Crystal record: BeAlCo2 (Fm-3m)

This crystal was built from BeCo (Pm-3m) by replacing 50% of the Be by Al in an ordered pattern.

PBEsol: plane-wave DFT (Quantum ESPRESSO), gave the structure
PET-OMat-S: machine-learned potential, relaxed for itself

Computing times, on virtual CPUs of a shared server
Method | k-points | One run
PBEsol (Quantum ESPRESSO) | 13×13×13 | 2.3 min on 1 CPU
TPSS (VASP) | 13×13×13 | not given
PET-OMat-S | n/a | under 1 s on 1 CPU
One run is the wall time to compute the 4-atom cell from scratch, at fixed geometry with those k-points, plus any analysis of its bands, orbitals and charges, which differs between methods.

The properties listed below are for a state with no moment on Co. The plasma energy is the unscreened one, from the bands' slopes on the Fermi surface, which was sampled on a fine grid of its own, and not on the k-mesh. It is not the plasmon's energy, which is shifted by transitions between bands. Among metals that have been measured, Drude fits to optical data mostly come within 10% of such values for simple and noble metals. They are up to about 40% lower for transition metals and their compounds, and lower still for strongly correlated ones. The product ρλ of resistivity and mean free path follows from the Fermi surface alone, which was sampled on a fine grid of its own, and not on the k-mesh. It assumes one mean free path λ for all electrons, and gives neither ρ nor λ by itself. The smaller it is, the less resistivity a thin film's or wire's surfaces add. As a guide to real films it is rough: among metals that have been measured, fits to resistivity against thickness match it for some, and are larger for most, at times tenfold.

Formation energy (eV/atom): PBEsol gives −0.405, PET-OMat-S gives −0.425
Volume per atom (Å³): PBEsol gives 9.95, PET-OMat-S gives 10.26
Drude plasma energy (mean over directions), in eV: PBEsol gives 5.58
Resistivity times mean free path, ρλ (mean over directions), in 10⁻¹⁶ Ω m²: PBEsol gives 9.12

It has no band gap in PBEsol, and the states at the Fermi level are mainly Co d.

At 0 K, PBEsol finds no imaginary vibration at the zone centre. Its PBEsol energy of mixing from BeCo and AlCo in the Pm-3m structure is +41 meV/atom.

Cubic, Fm-3m (No. 225), with a = 5.419 Å
Al 4a (0, 0, 0)
Be 4b (0, 0, 1/2)
Co 8c (1/4, 1/4, 1/4)